Computed properties of PuGa2 (Fd-3m)

This crystal was built from PuAl2 (Fd-3m) by replacing Al by In, then replacing In by Zn, then replacing Zn by Ga.

How was it computed?
Structure relaxed by PBEsol in the program VASP. Also run on that structure: the hybrid HSE06 (our DFT code).

Computing times, on virtual CPUs of a shared AMD EPYC server
Method | k-points | One run
PBEsol (VASP) | 8×8×8 | not given
TM (VASP) | 8×8×8 | not given
r2SCAN (our DFT code) | 8×8×8 | 55 s on 1 CPU
HSE06 (our DFT code) | 7×7×7 | 1.8 min on 8 CPUs
One run is the wall time to compute the 6-atom cell from scratch, at fixed geometry with those k-points, plus any analysis of its bands, orbitals and charges, which differs between methods.

In compounds of U, Np and Pu the orbital moment opposes the spin and is usually the larger, so a spin moment doesn't compare with a measured moment. Several 5f metals to which DFT gives moments, such as δ-Pu and UAl2, really have no magnetic order. Spin-orbit coupling is left out of the properties listed below, though it is strong in a 5f shell. Energies that count from Pu use its fcc form with parallel spins, and not the stable α phase. PBEsol: Without a Hubbard U, the 5f levels lie too near the Fermi level, and PBEsol's volumes for magnetic 5f compounds are typically 4 to 5% below the measured ones. HSE06: A partly filled 5f shell can settle in one of several states, which need not be the lowest, nor the same in every cell. HSE06 tends to make a metal's bands too wide and its moments too large, so a GGA is often nearer to measurement. Bulk PuGa2 was computed with parallel spins. At its relaxed geometry under PBEsol, one antiparallel start ends about 25 meV per magnetic atom higher, and no other order was tried.

What does the calculation predict?
Property | Method and value
Formation energy (eV/atom) | PBEsol gives −0.502
Spin moment per atom (μB) | PBEsol gives 1.82, HSE06 gives 1.94
Volume per atom (Å³) | PBEsol gives 18.51

It has no band gap in PBEsol, and the states at the Fermi level are mainly Pu f. It has none in HSE06 either.

What has been measured?
A sample of this composition has been made, with a cell that fits P6/mmm (Ellinger et al., 1964).

What is known of its stability?
At 0 K, the machine-learned potential PET-OMat-S finds no imaginary vibration in a supercell of 48 atoms.

Where are the atoms?
The crystal is cubic (Fd-3m). Its primitive cell in JSON:
{"lattice_angstrom": [[0.0, 3.8149, 3.8149], [3.8149, 0.0, 3.8149], [3.8149, 3.8149, 0.0]], "species": ["Ga", "Ga", "Ga", "Ga", "Pu", "Pu"], "fractional": [[0.125, 0.625, 0.125], [0.125, 0.125, 0.625], [0.625, 0.125, 0.125], [0.125, 0.125, 0.125], [0.75, 0.75, 0.75], [0.5, 0.5, 0.5]]}